Relaxed structures: TiCrN2

Films of TiCrN2 with (110) faces were cut to different thicknesses. Each has the bulk's composition, and bare surfaces. Indices refer to the conventional cell of the ordered crystal (P4/mmm). On the cubic axes of the simpler crystal in which Ti and Cr aren't told apart, (110) is of the type {100}. The in-plane lattice was held at the bulk's, and all atoms relaxed.

TiCrN2 (P4/mmm), spin-polarized, relaxed in PBE (Quantum ESPRESSO):
{"group": "P4/mmm", "cell": {"a": 2.976, "c": 4.181}, "sites": [["Cr", "1a", 0, 0, 0], ["N", "1b", 0, 0, 0.5], ["N", "1c", 0.5, 0.5, 0], ["Ti", "1d", 0.5, 0.5, 0.5]]}

The (110) surface of TiCrN2 (P4/mmm), 4.2 Å film, spin-polarized, relaxed in PBE (Quantum ESPRESSO):
8
Lattice="4.1809 0 0 0 4.2086 0 0 0 15.1043" pbc="T T F"
N 0 0 6.467
Cr 0 2.104 6.547
N 2.09 2.104 6.509
Ti 2.09 0 6.595
Ti 2.09 2.104 8.509
Cr 0 0 8.558
N 2.09 0 8.596
N 0 2.104 8.638

The (110) surface of TiCrN2 (P4/mmm), 6.3 Å film, spin-polarized, relaxed in PBE (Quantum ESPRESSO):
12
Lattice="4.1809 0 0 0 4.2086 0 0 0 17.2087" pbc="T T F"
N 0 0 6.485
Cr 0 2.104 6.486
N 2.09 2.104 6.467
Ti 2.09 0 6.619
Cr 0 0 8.604
N 2.09 0 8.604
N 0 2.104 8.604
Ti 2.09 2.104 8.604
Ti 2.09 0 10.589
N 0 0 10.724
Cr 0 2.104 10.723
N 2.09 2.104 10.742

The (110) surface of TiCrN2 (P4/mmm), 8.4 Å film, spin-polarized, relaxed in PBE (Quantum ESPRESSO):
16
Lattice="4.1809 0 0 0 4.2086 0 0 0 19.313" pbc="T T F"
N 0 0 6.482
Cr 0 2.104 6.547
N 2.09 2.104 6.467
Ti 2.09 0 6.615
Cr 0 0 8.599
N 2.09 0 8.568
N 0 2.104 8.573
Ti 2.09 2.104 8.642
N 0 0 10.74
Ti 2.09 0 10.671
Cr 0 2.104 10.714
N 2.09 2.104 10.745
Ti 2.09 2.104 12.698
Cr 0 0 12.766
N 2.09 0 12.846
N 0 2.104 12.831
